Relaxed structures: IrSb

Films of IrSb with (11-20) faces were cut to different thicknesses. Each has the bulk's composition, and bare surfaces. The in-plane lattice was held at the bulk's, and all atoms relaxed.

The (11-20) surface of IrSb (P63/mmc), 6.0 Å film, relaxed in r2SCAN:
12
Lattice="5.5594 0 0 0 6.9774 0 0 0 17.0163" pbc="T T F"
Sb 4.17 1.256 6.494
Sb 1.39 5.721 6.494
Ir 0 3.489 6.66
Ir 2.78 3.489 6.66
Ir 0 0 8.508
Ir 2.78 0 8.508
Sb 1.39 2.326 8.508
Sb 4.17 4.651 8.508
Ir 0 3.489 10.357
Ir 2.78 3.489 10.357
Sb 4.17 1.256 10.522
Sb 1.39 5.721 10.522

The (11-20) surface of IrSb (P63/mmc), 6.0 Å film, relaxed in PBEsol:
12
Lattice="5.5268 0 0 0 6.9561 0 0 0 17.0163" pbc="T T F"
Sb 4.145 1.246 6.506
Sb 1.382 5.71 6.506
Ir 0 3.478 6.655
Ir 2.763 3.478 6.655
Ir 0 0 8.508
Ir 2.763 0 8.508
Sb 1.382 2.318 8.508
Sb 4.145 4.638 8.508
Ir 0 3.478 10.362
Ir 2.763 3.478 10.362
Sb 4.145 1.246 10.511
Sb 1.382 5.71 10.511

The (11-20) surface of IrSb (P63/mmc), 8.0 Å film, relaxed in r2SCAN:
16
Lattice="5.5594 0 0 0 6.9774 0 0 0 19.0245" pbc="T T F"
Sb 4.17 1.336 6.294
Sb 1.39 5.642 6.294
Ir 0 3.489 6.914
Ir 2.78 3.489 6.914
Ir 0 0 8.285
Ir 2.78 0 8.285
Sb 1.39 2.288 8.682
Sb 4.17 4.69 8.682
Sb 4.17 1.201 10.342
Sb 1.39 5.776 10.342
Ir 0 3.489 10.74
Ir 2.78 3.489 10.74
Ir 0 0 12.11
Ir 2.78 0 12.11
Sb 1.39 2.153 12.731
Sb 4.17 4.824 12.731

The (11-20) surface of IrSb (P63/mmc), 8.0 Å film, relaxed in PBEsol:
16
Lattice="5.5268 0 0 0 6.9561 0 0 0 19.0245" pbc="T T F"
Sb 4.145 1.324 6.306
Sb 1.382 5.632 6.306
Ir 0 3.478 6.92
Ir 2.763 3.478 6.92
Ir 0 0 8.283
Ir 2.763 0 8.283
Sb 1.382 2.28 8.696
Sb 4.145 4.676 8.696
Sb 4.145 1.198 10.328
Sb 1.382 5.759 10.328
Ir 0 3.478 10.741
Ir 2.763 3.478 10.741
Ir 0 0 12.105
Ir 2.763 0 12.105
Sb 1.382 2.154 12.718
Sb 4.145 4.803 12.718

The (11-20) surface of IrSb (P63/mmc), 10.0 Å film, relaxed in r2SCAN:
20
Lattice="5.5594 0 0 0 6.9774 0 0 0 21.0327" pbc="T T F"
Sb 4.17 1.269 6.387
Sb 1.39 5.708 6.387
Ir 0 3.489 6.778
Ir 2.78 3.489 6.778
Ir 0 0 8.452
Ir 2.78 0 8.452
Sb 1.39 2.287 8.542
Sb 4.17 4.69 8.542
Sb 4.17 1.135 10.516
Ir 0 3.489 10.516
Ir 2.78 3.489 10.516
Sb 1.39 5.843 10.516
Sb 1.39 2.287 12.491
Sb 4.17 4.69 12.491
Ir 0 0 12.581
Ir 2.78 0 12.581
Ir 0 3.489 14.255
Ir 2.78 3.489 14.255
Sb 4.17 1.269 14.646
Sb 1.39 5.708 14.646

The (11-20) surface of IrSb (P63/mmc), 10.0 Å film, relaxed in PBEsol:
20
Lattice="5.5268 0 0 0 6.9561 0 0 0 21.0327" pbc="T T F"
Sb 4.145 1.257 6.416
Sb 1.382 5.699 6.416
Ir 0 3.478 6.773
Ir 2.763 3.478 6.773
Ir 0 0 8.461
Ir 2.763 0 8.461
Sb 1.382 2.282 8.549
Sb 4.145 4.674 8.549
Sb 4.145 1.132 10.516
Ir 0 3.478 10.516
Ir 2.763 3.478 10.516
Sb 1.382 5.824 10.516
Sb 1.382 2.282 12.484
Sb 4.145 4.674 12.484
Ir 0 0 12.572
Ir 2.763 0 12.572
Ir 0 3.478 14.26
Ir 2.763 3.478 14.26
Sb 4.145 1.257 14.616
Sb 1.382 5.699 14.616

The (11-20) surface of IrSb (P63/mmc), 12.0 Å film, relaxed in r2SCAN:
24
Lattice="5.5594 0 0 0 6.9774 0 0 0 23.0408" pbc="T T F"
Sb 4.17 1.303 6.342
Sb 1.39 5.675 6.342
Ir 0 3.489 6.841
Ir 2.78 3.489 6.841
Ir 0 0 8.381
Ir 2.78 0 8.381
Sb 1.39 2.292 8.608
Sb 4.17 4.686 8.608
Sb 4.17 1.16 10.416
Sb 1.39 5.817 10.416
Ir 0 3.489 10.635
Ir 2.78 3.489 10.635
Ir 0 0 12.406
Ir 2.78 0 12.406
Sb 1.39 2.328 12.625
Sb 4.17 4.649 12.625
Sb 4.17 1.197 14.433
Sb 1.39 5.78 14.433
Ir 0 3.489 14.66
Ir 2.78 3.489 14.66
Ir 0 0 16.2
Ir 2.78 0 16.2
Sb 1.39 2.186 16.698
Sb 4.17 4.791 16.698

The (11-20) surface of IrSb (P63/mmc), 12.0 Å film, relaxed in PBEsol:
24
Lattice="5.5268 0 0 0 6.9561 0 0 0 23.0408" pbc="T T F"
Sb 4.145 1.291 6.364
Sb 1.382 5.665 6.364
Ir 0 3.478 6.85
Ir 2.763 3.478 6.85
Ir 0 0 8.384
Ir 2.763 0 8.384
Sb 1.382 2.285 8.625
Sb 4.145 4.671 8.625
Sb 4.145 1.158 10.415
Sb 1.382 5.798 10.415
Ir 0 3.478 10.641
Ir 2.763 3.478 10.641
Ir 0 0 12.4
Ir 2.763 0 12.4
Sb 1.382 2.32 12.626
Sb 4.145 4.636 12.626
Sb 4.145 1.193 14.415
Sb 1.382 5.763 14.415
Ir 0 3.478 14.656
Ir 2.763 3.478 14.656
Ir 0 0 16.191
Ir 2.763 0 16.191
Sb 1.382 2.187 16.677
Sb 4.145 4.769 16.677
